Relaxed structures: PdZrWS6

In PdZrWS6, one S atom in 18 (site 3 of 6) was replaced by Cl, Se or Bi. All runs used one cell of 27 atoms, in which the atoms and the lattice relaxed.

PdZrWS6 (Cm), relaxed in r2SCAN+rVV10 (VASP):
{"group": "Cm", "cell": {"a": 11.711, "b": 3.285, "c": 9.934, "beta": 114.37}, "sites": [["Pd", "2a", 0.495, 0.5, 0.9957], ["S", "2a", 0.0044, 0, 0.2372], ["S", "2a", 0.1667, 0.5, 0.5562], ["S", "2a", 0.2145, 0, 0.111], ["S", "2a", 0.2788, 0.5, 0.8678], ["S", "2a", 0.3483, 0, 0.4729], ["S", "2a", 0.4869, 0.5, 0.7577], ["W", "2a", 0.3189, 0, 0.7107], ["Zr", "2a", 0.1865, 0.5, 0.2907]]}

Cl substituting for S (site 3 of 6) in PdZrWS6 (Cm), 1 in 18, relaxed in PBE+D3(BJ) (VASP):
27
Lattice="5.7188 -4.9201 0.1291 5.7188 4.9201 0.1291 -4.1411 0 8.88" pbc="T T T"
S 2.047 -0.004 1.037
S 7.743 -1.64 1.167
S 7.766 1.644 1.167
S 4.751 -4.889 2.265
Cl 4.717 -1.64 2.3
S 4.751 1.609 2.265
Zr 0.909 -1.64 2.618
Zr 0.969 1.608 2.639
Zr 6.688 0.032 2.768
S 2.079 -3.269 4.271
S 2.079 -0.011 4.271
S 2.057 3.28 4.271
S 5.278 -3.277 5.097
S 5.278 -0.003 5.097
S 5.287 3.28 5.09
W 0.695 0.019 6.379
W 6.419 -1.64 6.524
W 6.414 1.621 6.508
S 2.47 1.643 6.847
S 2.458 -1.64 6.869
S 8.189 -0.003 6.976
S -0.453 -1.64 7.761
S -0.454 1.642 7.794
S 5.265 -0.002 7.923
Pd 1.528 -1.64 8.948
Pd 1.539 1.624 8.981
Pd 7.258 0.016 9.11

Se substituting for S (site 3 of 6) in PdZrWS6 (Cm), 1 in 18, relaxed in PBE+D3(BJ) (VASP):
27
Lattice="5.6938 -4.8953 0.1493 5.6938 4.8953 0.1493 -4.0918 0 8.8979" pbc="T T T"
S 2.037 0.008 1.016
S 7.693 -1.632 1.18
S 7.731 1.624 1.166
S -0.951 -0.012 2.144
Se 4.574 -1.632 2.325
S 4.742 1.644 2.293
Zr 0.983 -1.632 2.635
Zr 0.971 1.619 2.652
Zr 6.665 0.013 2.801
S 2.103 -3.264 4.307
S 2.103 0.001 4.307
S 2.084 3.264 4.307
S 5.293 -3.268 5.143
S 5.293 0.005 5.143
S 5.298 3.264 5.13
W 0.726 -0.004 6.423
W 6.418 -1.632 6.577
W 6.42 1.636 6.572
S 2.5 -1.632 6.868
S 2.494 1.631 6.882
S 8.188 0 7.031
S -0.457 -1.632 7.798
S -0.439 1.631 7.819
S 5.254 0 7.968
Pd 1.528 -1.632 8.986
Pd 1.552 1.631 9.014
Pd 7.246 0.001 9.163

Bi substituting for S (site 3 of 6) in PdZrWS6 (Cm), 1 in 18, relaxed in PBE+D3(BJ) (VASP):
27
Lattice="5.7879 -4.8705 0.1746 5.7879 4.8705 0.1746 -4.1227 0 8.8776" pbc="T T T"
S 2.04 -0.007 1.004
S 7.804 -1.624 1.232
S 7.827 1.63 1.178
S 4.822 -4.688 2.325
S 4.822 1.441 2.325
Bi 4.196 -1.624 2.442
Zr 0.912 -1.624 2.615
Zr 1.105 1.611 2.699
Zr 6.893 0.012 2.873
S 2.175 -3.203 4.266
S 2.175 -0.044 4.266
S 2.201 3.247 4.329
S -0.316 1.632 4.973
S 5.472 -0.008 5.148
S 5.403 3.247 5.159
W 0.794 -0.033 6.418
W 6.584 -1.624 6.607
W 6.582 1.656 6.592
S 2.583 -1.624 6.824
S 2.561 1.605 6.889
S 8.349 0.018 7.064
S -0.388 -1.624 7.82
S -0.378 1.617 7.807
S 5.41 0.006 7.982
Pd 1.607 -4.798 9.017
Pd 1.592 -1.624 9.009
Pd 1.607 1.551 9.017

Bi substituting for S (site 3 of 6) in PdZrWS6 (Cm), 1 in 18, relaxed in r2SCAN+rVV10 (VASP):
27
Lattice="5.9676 -4.8996 0.1655 5.9676 4.8996 0.1655 -4.2669 0 8.9465" pbc="T T T"
S 2.037 -0.014 1.033
S 7.976 -1.633 1.239
S 8.005 1.647 1.199
S 5.007 -4.682 2.316
S 5.007 1.415 2.316
Bi 4.383 -1.633 2.398
Zr 0.911 -1.633 2.643
Zr 1.12 1.626 2.732
Zr 7.088 0.007 2.898
S 2.184 -3.214 4.284
S 2.184 -0.053 4.284
S 2.227 3.266 4.358
S -0.371 -1.633 5.034
S -0.294 1.646 5.023
S 5.673 -0.012 5.189
W 0.815 -0.031 6.447
W 6.79 -1.633 6.634
W 6.782 1.665 6.613
S 2.595 -1.633 6.866
S 2.579 1.613 6.941
S 8.547 0.021 7.106
S -0.341 -1.633 7.858
S -0.321 1.626 7.856
S 5.647 0.007 8.021
Pd 1.652 -4.808 9.076
Pd 1.619 -1.633 9.057
Pd 1.652 1.542 9.076
